Relaxed structures: InGaAs2

One point defect at a time was put into InGaAs2: In-on-Ga antisite (site 1 of 3); H interstitial. The perfect cell has 24 atoms. Its lattice was held, and the atoms relaxed.

InGaAs2 (P1), relaxed in r2SCAN (VASP):
24
Lattice="0 8.3151 0 2.427 -4.1575 -6.8121 -8.3989 -2.0788 -6.7783" pbc="T T T"
As -5.856 -2.078 -11.083
As -5.856 2.079 -11.083
Ga -3.568 -2.08 -10.196
Ga -3.568 2.077 -10.196
As -3.476 -2.079 -7.729
As -3.476 2.079 -7.729
As -7.325 0.001 -7.579
As -7.325 4.159 -7.579
As 0.045 0.001 -7.528
As 0.045 4.158 -7.528
Ga -1.161 -2.079 -6.833
In -4.793 0 -6.798
Ga 2.408 0.001 -6.769
Ga -1.161 2.079 -6.833
In -4.793 4.157 -6.798
Ga 2.408 4.158 -6.769
As -1.214 -2.079 -4.384
As -1.214 2.079 -4.384
As -4.898 -0.001 -4.167
As -4.898 4.157 -4.167
In 1.222 -2.079 -3.433
In -2.41 0 -3.358
In 1.222 2.079 -3.433
In -2.41 4.157 -3.358

InGaAs2 (P1), relaxed in PBE (GPAW):
24
Lattice="0 8.4363 0 2.4538 -4.2181 -6.9038 -8.5182 -2.1091 -6.8789" pbc="T T T"
As -5.955 -2.109 -11.238
As -5.955 2.109 -11.238
Ga -3.627 -2.109 -10.337
Ga -3.627 2.109 -10.337
As -3.54 -2.11 -7.83
As -3.54 2.108 -7.83
As -7.417 0.001 -7.696
As -7.417 4.219 -7.696
As 0.039 0 -7.644
As 0.039 4.219 -7.644
Ga -1.184 -2.11 -6.927
In -4.866 -0.001 -6.895
Ga 2.438 0 -6.865
Ga -1.184 2.109 -6.927
In -4.866 4.217 -6.895
Ga 2.438 4.218 -6.865
As -1.23 -2.109 -4.433
As -1.23 2.109 -4.433
As -4.958 0.001 -4.236
As -4.958 4.219 -4.236
In 1.234 -2.11 -3.476
In 1.234 2.108 -3.476
In -2.446 0 -3.408
In -2.446 4.218 -3.408

A neutral In-on-Ga antisite (site 1 of 3) in InGaAs2 (P1), 24-atom cell, relaxed in r2SCAN (VASP):
24
Lattice="0 8.3151 0 2.427 -4.1575 -6.8121 -8.3989 -2.0788 -6.7783" pbc="T T T"
In -5.984 2.077 -13.546
As -5.859 -2.078 -11.092
As -5.83 2.079 -10.958
Ga -3.576 -2.076 -10.198
Ga -3.537 2.077 -10.16
As -3.505 -2.068 -7.733
As -3.447 2.066 -7.708
As -7.279 0.094 -7.617
As -7.262 4.064 -7.612
As -0.076 4.162 -7.571
As 0.046 -0.002 -7.528
Ga -1.199 -2.064 -6.84
In -4.793 0.016 -6.8
Ga 2.407 0 -6.775
Ga -1.165 2.064 -6.825
In -4.762 4.139 -6.793
As -1.218 -2.079 -4.39
As -1.208 2.08 -4.38
As -4.915 0.003 -4.178
As -4.894 4.156 -4.164
In 1.219 -2.076 -3.442
In -2.431 0.002 -3.386
In 1.224 2.075 -3.44
In -2.407 4.156 -3.356

A neutral In-on-Ga antisite (site 1 of 3) in InGaAs2 (P1), 24-atom cell, relaxed in PBE (GPAW):
24
Lattice="0 8.4363 0 2.4538 -4.2181 -6.9038 -8.5182 -2.1091 -6.8789" pbc="T T T"
As -5.959 -2.109 -11.242
As -5.931 2.109 -11.127
Ga -3.633 -2.107 -10.339
Ga -3.596 2.107 -10.305
As -3.567 -2.1 -7.833
As -3.512 2.097 -7.81
As -7.374 0.087 -7.731
As -7.359 4.132 -7.726
As -0.074 4.223 -7.685
As 0.038 -0.002 -7.644
Ga -1.221 -2.095 -6.933
In -4.864 0.014 -6.897
Ga 2.434 0.001 -6.867
Ga -1.186 2.095 -6.919
In -4.836 4.2 -6.889
In 2.441 4.217 -6.866
As -1.234 -2.109 -4.438
As -1.225 2.111 -4.429
As -4.974 0.003 -4.246
As -4.954 4.217 -4.232
In 1.231 -2.108 -3.484
In 1.235 2.107 -3.483
In -2.465 0.001 -3.436
In -2.443 4.217 -3.407

A neutral H interstitial in InGaAs2 (P1), 24-atom cell, relaxed in r2SCAN (VASP):
25
Lattice="0 8.3151 0 2.427 -4.1575 -6.8121 -8.3989 -2.0788 -6.7783" pbc="T T T"
Ga -5.965 2.052 -13.553
As -5.769 -2.052 -11.112
As -5.79 2.132 -11.112
Ga -3.46 -2.02 -10.254
In -7.123 0.037 -10.35
Ga -3.493 2.126 -10.246
As -3.346 -2.078 -7.795
As -7.028 -0.35 -7.763
As -3.436 2.136 -7.79
As -7.22 4.249 -7.653
As 0.112 -4.123 -7.571
As 0.039 0.075 -7.572
H -7.697 1.006 -7.282
Ga -1.062 -2.052 -6.871
Ga -1.143 2.159 -6.876
In -4.58 0.002 -6.82
In -4.707 4.215 -6.829
Ga 2.288 0.401 -6.695
As -1.174 -2.016 -4.434
As -1.177 2.138 -4.427
As -4.834 0.041 -4.217
As -4.828 4.217 -4.216
In 1.247 -2.03 -3.51
In -2.353 0.06 -3.389
In -2.342 4.226 -3.394

A neutral H interstitial in InGaAs2 (P1), 24-atom cell, relaxed in PBE (GPAW):
25
Lattice="0 8.4363 0 2.4538 -4.2181 -6.9038 -8.5182 -2.1091 -6.8789" pbc="T T T"
Ga -6.047 2.072 -13.767
As -5.879 2.17 -11.283
As -5.873 -2.079 -11.245
Ga -3.511 -2.05 -10.398
Ga -3.545 2.158 -10.389
As -3.413 -2.114 -7.899
As -7.112 -0.337 -7.888
As -3.493 2.165 -7.892
As -7.302 4.291 -7.781
As 0.107 -4.181 -7.693
As 0.02 0.071 -7.703
H -7.807 0.971 -7.325
Ga -1.088 -2.083 -6.964
Ga -1.16 2.193 -6.972
In -4.64 0.002 -6.918
In -4.772 4.269 -6.921
Ga 2.274 0.448 -6.757
As -1.196 -2.04 -4.487
As -1.193 2.169 -4.482
As -4.891 0.042 -4.288
As -4.886 4.277 -4.284
In 1.252 -2.068 -3.566
In 1.288 2.17 -3.625
In -2.373 4.289 -3.46
In -2.387 0.067 -3.443
